Relaxed structures: NbPd3

Biaxial strain was applied to NbPd3 in the (110) plane. Positive strain is tensile. The atoms and the rest of the lattice relaxed, so that the only stress is the imposed one.

NbPd3 (I4/mmm), relaxed in r2SCAN-L (VASP):
{"group": "I4/mmm", "cell": {"a": 3.925, "c": 8.075}, "sites": [["Nb", "2a", 0, 0, 0], ["Pd", "2b", 0, 0, 0.5], ["Pd", "4d", 0, 0.5, 0.25]]}

NbPd3 (I4/mmm), -0.5% biaxial strain in the (110) plane, relaxed in r2SCAN (our DFT code):
{"group": "Fmmm", "cell": {"a": 5.489, "b": 5.539, "c": 7.987}, "sites": [["Nb", "4a", 0, 0, 0], ["Pd", "4b", 0, 0, 0.5], ["Pd", "8f", 0.25, 0.25, 0.25]]}

NbPd3 (I4/mmm), -0.5% biaxial strain in the (110) plane, relaxed in PBEsol (our DFT code):
{"group": "Fmmm", "cell": {"a": 5.456, "b": 5.505, "c": 7.926}, "sites": [["Nb", "4a", 0, 0, 0], ["Pd", "4b", 0, 0, 0.5], ["Pd", "8f", 0.25, 0.25, 0.25]]}

NbPd3 (I4/mmm), -0.5% biaxial strain in the (110) plane, relaxed in optB86b-vdW (VASP):
{"group": "Fmmm", "cell": {"a": 5.498, "b": 5.548, "c": 7.99}, "sites": [["Nb", "4a", 0, 0, 0], ["Pd", "4b", 0, 0, 0.5], ["Pd", "8f", 0.25, 0.25, 0.25]]}

NbPd3 (I4/mmm), -0.5% biaxial strain in the (110) plane, relaxed in r2SCAN+SOC (our DFT code):
{"group": "Fmmm", "cell": {"a": 5.489, "b": 5.539, "c": 7.988}, "sites": [["Nb", "4a", 0, 0, 0], ["Pd", "4b", 0, 0, 0.5], ["Pd", "8f", 0.25, 0.25, 0.25]]}

NbPd3 (I4/mmm), -0.5% biaxial strain in the (110) plane, relaxed in r2SCAN-L (VASP):
{"group": "Fmmm", "cell": {"a": 5.522, "b": 5.573, "c": 8.035}, "sites": [["Nb", "4a", 0, 0, 0], ["Pd", "4b", 0, 0, 0.5], ["Pd", "8f", 0.25, 0.25, 0.25]]}

NbPd3 (I4/mmm), -0.5% biaxial strain in the (110) plane, relaxed in HSE06 (our DFT code):
{"group": "Fmmm", "cell": {"a": 5.472, "b": 5.522, "c": 7.961}, "sites": [["Nb", "4a", 0, 0, 0], ["Pd", "4b", 0, 0, 0.5], ["Pd", "8f", 0.25, 0.25, 0.25]]}

NbPd3 (I4/mmm), -1% biaxial strain in the (110) plane, relaxed in r2SCAN (our DFT code):
{"group": "Fmmm", "cell": {"a": 5.461, "b": 5.563, "c": 7.947}, "sites": [["Nb", "4a", 0, 0, 0], ["Pd", "4b", 0, 0, 0.5], ["Pd", "8f", 0.25, 0.25, 0.25]]}

NbPd3 (I4/mmm), -1% biaxial strain in the (110) plane, relaxed in PBEsol (our DFT code):
{"group": "Fmmm", "cell": {"a": 5.429, "b": 5.529, "c": 7.886}, "sites": [["Nb", "4a", 0, 0, 0], ["Pd", "4b", 0, 0, 0.5], ["Pd", "8f", 0.25, 0.25, 0.25]]}

NbPd3 (I4/mmm), -1% biaxial strain in the (110) plane, relaxed in optB86b-vdW (VASP):
{"group": "Fmmm", "cell": {"a": 5.47, "b": 5.572, "c": 7.95}, "sites": [["Nb", "4a", 0, 0, 0], ["Pd", "4b", 0, 0, 0.5], ["Pd", "8f", 0.25, 0.25, 0.25]]}

NbPd3 (I4/mmm), -1% biaxial strain in the (110) plane, relaxed in r2SCAN+SOC (our DFT code):
{"group": "Fmmm", "cell": {"a": 5.461, "b": 5.564, "c": 7.947}, "sites": [["Nb", "4a", 0, 0, 0], ["Pd", "4b", 0, 0, 0.5], ["Pd", "8f", 0.25, 0.25, 0.25]]}

NbPd3 (I4/mmm), -1% biaxial strain in the (110) plane, relaxed in r2SCAN-L (VASP):
{"group": "Fmmm", "cell": {"a": 5.495, "b": 5.597, "c": 7.995}, "sites": [["Nb", "4a", 0, 0, 0], ["Pd", "4b", 0, 0, 0.5], ["Pd", "8f", 0.25, 0.25, 0.25]]}

NbPd3 (I4/mmm), -1% biaxial strain in the (110) plane, relaxed in HSE06 (our DFT code):
{"group": "Fmmm", "cell": {"a": 5.444, "b": 5.546, "c": 7.921}, "sites": [["Nb", "4a", 0, 0, 0], ["Pd", "4b", 0, 0, 0.5], ["Pd", "8f", 0.25, 0.25, 0.25]]}

NbPd3 (I4/mmm), -1.5% biaxial strain in the (110) plane, relaxed in optB86b-vdW (VASP):
{"group": "Fmmm", "cell": {"a": 5.443, "b": 5.597, "c": 7.91}, "sites": [["Nb", "4a", 0, 0, 0], ["Pd", "4b", 0, 0, 0.5], ["Pd", "8f", 0.25, 0.25, 0.25]]}

NbPd3 (I4/mmm), -1.5% biaxial strain in the (110) plane, relaxed in r2SCAN+SOC (our DFT code):
{"group": "Fmmm", "cell": {"a": 5.433, "b": 5.59, "c": 7.907}, "sites": [["Nb", "4a", 0, 0, 0], ["Pd", "4b", 0, 0, 0.5], ["Pd", "8f", 0.25, 0.25, 0.25]]}

NbPd3 (I4/mmm), -1.5% biaxial strain in the (110) plane, relaxed in r2SCAN-L (VASP):
{"group": "Fmmm", "cell": {"a": 5.467, "b": 5.623, "c": 7.954}, "sites": [["Nb", "4a", 0, 0, 0], ["Pd", "4b", 0, 0, 0.5], ["Pd", "8f", 0.25, 0.25, 0.25]]}

NbPd3 (I4/mmm), -1.5% biaxial strain in the (110) plane, relaxed in HSE06 (our DFT code):
{"group": "Fmmm", "cell": {"a": 5.417, "b": 5.572, "c": 7.881}, "sites": [["Nb", "4a", 0, 0, 0], ["Pd", "4b", 0, 0, 0.5], ["Pd", "8f", 0.25, 0.25, 0.25]]}

NbPd3 (I4/mmm), -1.5% biaxial strain in the (110) plane, other dimensions held, relaxed in r2SCAN (our DFT code):
{"group": "Fmmm", "cell": {"a": 5.433, "b": 5.516, "c": 7.907}, "sites": [["Nb", "4a", 0, 0, 0], ["Pd", "4b", 0, 0, 0.5], ["Pd", "8f", 0.25, 0.25, 0.25]]}

NbPd3 (I4/mmm), -1.5% biaxial strain in the (110) plane, other dimensions held, relaxed in PBEsol (our DFT code):
{"group": "Fmmm", "cell": {"a": 5.401, "b": 5.483, "c": 7.846}, "sites": [["Nb", "4a", 0, 0, 0], ["Pd", "4b", 0, 0, 0.5], ["Pd", "8f", 0.25, 0.25, 0.25]]}

NbPd3 (I4/mmm), -1.5% biaxial strain in the (110) plane, other dimensions held, relaxed in optB86b-vdW (VASP):
{"group": "Fmmm", "cell": {"a": 5.443, "b": 5.525, "c": 7.91}, "sites": [["Nb", "4a", 0, 0, 0], ["Pd", "4b", 0, 0, 0.5], ["Pd", "8f", 0.25, 0.25, 0.25]]}

NbPd3 (I4/mmm), -1.5% biaxial strain in the (110) plane, other dimensions held, relaxed in r2SCAN+SOC (our DFT code):
{"group": "Fmmm", "cell": {"a": 5.433, "b": 5.516, "c": 7.907}, "sites": [["Nb", "4a", 0, 0, 0], ["Pd", "4b", 0, 0, 0.5], ["Pd", "8f", 0.25, 0.25, 0.25]]}

NbPd3 (I4/mmm), -1.5% biaxial strain in the (110) plane, other dimensions held, relaxed in r2SCAN-L (VASP):
{"group": "Fmmm", "cell": {"a": 5.467, "b": 5.55, "c": 7.954}, "sites": [["Nb", "4a", 0, 0, 0], ["Pd", "4b", 0, 0, 0.5], ["Pd", "8f", 0.25, 0.25, 0.25]]}

NbPd3 (I4/mmm), -1.5% biaxial strain in the (110) plane, other dimensions held, relaxed in HSE06 (our DFT code):
{"group": "Fmmm", "cell": {"a": 5.417, "b": 5.499, "c": 7.881}, "sites": [["Nb", "4a", 0, 0, 0], ["Pd", "4b", 0, 0, 0.5], ["Pd", "8f", 0.25, 0.25, 0.25]]}
